Relaxed structures: CsKCdSn

One point defect at a time was put into CsKCdSn: K vacancy; Sn vacancy (site 1 of 2). The perfect cell has 32 atoms. Its lattice was held, and the atoms relaxed.

CsKCdSn (Amm2), relaxed in r2SCAN+D3(BJ):
{"group": "Amm2", "cell": {"a": 6.659, "b": 11.459, "c": 8.719}, "sites": [["Cd", "4c", 0.2483, 0, 0.3579], ["Cs", "4d", 0, 0.1701, 0.9952], ["K", "4e", 0.5, 0.169, 0.7061], ["Sn", "2a", 0, 0, 0.6116], ["Sn", "2b", 0.5, 0, 0.106]]}

A neutral K vacancy in CsKCdSn (Amm2), 32-atom cell, spin-polarized, relaxed in r2SCAN:
31
Lattice="-6.7309 0 8.8004 -6.7309 0 -8.8004 0 -11.5862 0" pbc="T T T"
Cs -6.722 -2.091 -8.633
Sn -6.857 -0.001 -5.237
Cs -6.254 -7.778 -4.6
Cs -6.759 -3.816 -4.376
Cd -8.477 -0.104 -3.047
Cd -5.141 -0.008 -3.03
K -10.096 -7.849 -2.038
K -3.365 -3.899 -1.928
K -10.096 -3.89 -1.797
K -3.365 -7.988 -1.428
Sn -6.587 -5.955 -1.091
Sn -3.365 -0.109 -0.902
Sn -10.096 -0.203 -0.842
Cs -13.243 -9.692 0.184
Cs -6.949 -9.692 0.184
Cs -6.74 -2.091 0.167
Cd -11.839 -5.642 1.004
Cd -8.354 -5.642 1.004
Cd -5.041 -5.884 1.226
Cd -1.69 -5.884 1.226
K -3.365 -1.946 2.61
K -3.365 -9.634 2.722
K -10.096 -1.108 2.693
Sn -10.096 -5.003 3.039
Sn -3.365 -5.846 3.435
Sn -6.605 -0.001 3.564
Cs -7.207 -7.778 4.2
Cs -6.703 -3.816 4.425
Cd -4.985 -0.104 5.753
Cd -8.32 -0.008 5.77
Sn -6.875 -5.955 7.71

A neutral K vacancy in CsKCdSn (Amm2), 32-atom cell, spin-polarized, relaxed in PBEsol:
31
Lattice="-6.6174 0 8.6657 -6.6174 0 -8.6657 0 -11.3931 0" pbc="T T T"
Cs -6.605 -2.044 -8.539
Sn -6.729 -0.008 -5.208
Cs -6.189 -7.665 -4.516
Cs -6.658 -3.756 -4.315
Cd -8.333 -0.103 -3.019
Cd -5.053 -0.001 -2.992
K -9.926 -7.728 -1.991
K -3.309 -3.805 -1.882
K -9.926 -3.819 -1.772
K -3.309 -7.815 -1.454
Sn -6.529 -5.841 -1.087
Sn -3.309 -0.076 -0.854
Sn -9.926 -0.191 -0.81
Cs -6.629 -2.044 0.127
Cs -13.014 -9.516 0.168
Cs -6.838 -9.516 0.168
Cd -11.615 -5.543 1.049
Cd -8.238 -5.543 1.049
Cd -4.974 -5.781 1.204
Cd -1.643 -5.781 1.204
K -3.309 -9.469 2.645
K -3.309 -1.944 2.562
K -9.926 -1.151 2.647
Sn -9.926 -4.989 3.14
Sn -3.309 -5.757 3.402
Sn -6.506 -0.008 3.457
Cs -7.046 -7.665 4.149
Cs -6.577 -3.756 4.351
Cd -4.902 -0.103 5.646
Cd -8.182 -0.001 5.674
Sn -6.706 -5.841 7.579

A neutral K vacancy in CsKCdSn (Amm2), 32-atom cell, spin-polarized, relaxed in r2SCAN+D3(BJ):
31
Lattice="-6.6587 0 8.7187 -6.6587 0 -8.7187 0 -11.4592 0" pbc="T T T"
Cs -6.648 -2.073 -8.543
Sn -6.78 0 -5.202
Cs -6.199 -7.693 -4.562
Cs -6.7 -3.769 -4.328
Cd -8.386 -0.095 -3.014
Cd -5.082 -0.003 -2.991
K -9.988 -7.783 -2.025
K -3.329 -3.84 -1.918
K -9.988 -3.864 -1.81
K -3.329 -7.878 -1.491
Sn -6.536 -5.885 -1.099
Sn -3.329 -0.091 -0.855
Sn -9.988 -0.207 -0.808
Cs -13.1 -9.571 0.192
Cs -6.876 -9.571 0.192
Cs -6.669 -2.073 0.176
Cd -11.696 -5.581 1.011
Cd -8.28 -5.581 1.011
Cd -4.989 -5.826 1.205
Cd -1.67 -5.826 1.205
K -3.329 -1.938 2.574
K -3.329 -9.525 2.651
K -9.988 -1.13 2.676
Sn -9.988 -4.966 3.073
Sn -3.329 -5.786 3.418
Sn -6.538 0 3.517
Cs -7.118 -7.693 4.157
Cs -6.617 -3.769 4.391
Cd -4.931 -0.095 5.704
Cd -8.235 -0.003 5.728
Sn -6.781 -5.885 7.62

A neutral Sn vacancy (site 1 of 2) in CsKCdSn (Amm2), 32-atom cell, relaxed in r2SCAN:
{"group": "Amm2", "cell": {"a": 11.586, "b": 13.462, "c": 17.601}, "sites": [["Cd", "4d", 0, 0.1248, 0.8208], ["Cd", "4d", 0, 0.1364, 0.3043], ["Cd", "4e", 0.5, 0.1232, 0.0744], ["Cd", "4e", 0.5, 0.1248, 0.5724], ["Cs", "4c", 0.1656, 0, 0.4949], ["Cs", "4c", 0.1686, 0, 0.0119], ["Cs", "4c", 0.3137, 0, 0.2535], ["Cs", "4c", 0.33, 0, 0.7568], ["K", "8f", 0.1709, 0.2287, 0.6448], ["K", "8f", 0.3322, 0.2478, 0.8997], ["Sn", "2a", 0, 0, 0.6944], ["Sn", "2b", 0.5, 0, 0.4461], ["Sn", "2b", 0.5, 0, 0.9482], ["Sn", "4d", 0, 0.2488, 0.4466], ["Sn", "4e", 0.5, 0.2492, 0.1985]]}

A neutral Sn vacancy (site 1 of 2) in CsKCdSn (Amm2), 32-atom cell, relaxed in PBEsol:
{"group": "Amm2", "cell": {"a": 11.393, "b": 13.235, "c": 17.331}, "sites": [["Cd", "4d", 0, 0.1251, 0.3077], ["Cd", "4d", 0, 0.129, 0.8203], ["Cd", "4e", 0.5, 0.1227, 0.0734], ["Cd", "4e", 0.5, 0.1256, 0.5721], ["Cs", "4c", 0.1676, 0, 0.4985], ["Cs", "4c", 0.1689, 0, 0.006], ["Cs", "4c", 0.3153, 0, 0.2529], ["Cs", "4c", 0.3298, 0, 0.755], ["K", "8f", 0.1712, 0.2334, 0.6461], ["K", "8f", 0.3306, 0.2494, 0.8995], ["Sn", "2a", 0, 0, 0.6944], ["Sn", "2b", 0.5, 0, 0.4441], ["Sn", "2b", 0.5, 0, 0.9446], ["Sn", "4d", 0, 0.245, 0.4484], ["Sn", "4e", 0.5, 0.2483, 0.2002]]}

A neutral Sn vacancy (site 1 of 2) in CsKCdSn (Amm2), 32-atom cell, relaxed in r2SCAN+D3(BJ):
{"group": "Amm2", "cell": {"a": 11.459, "b": 13.317, "c": 17.437}, "sites": [["Cd", "4d", 0, 0.1245, 0.8206], ["Cd", "4d", 0, 0.1347, 0.304], ["Cd", "4e", 0.5, 0.1235, 0.0747], ["Cd", "4e", 0.5, 0.1249, 0.5725], ["Cs", "4c", 0.1664, 0, 0.4952], ["Cs", "4c", 0.1685, 0, 0.0144], ["Cs", "4c", 0.3122, 0, 0.2536], ["Cs", "4c", 0.3291, 0, 0.7572], ["K", "8f", 0.1718, 0.229, 0.6439], ["K", "8f", 0.3318, 0.2476, 0.8988], ["Sn", "2a", 0, 0, 0.6928], ["Sn", "2b", 0.5, 0, 0.4448], ["Sn", "2b", 0.5, 0, 0.9473], ["Sn", "4d", 0, 0.2486, 0.4473], ["Sn", "4e", 0.5, 0.2493, 0.2002]]}
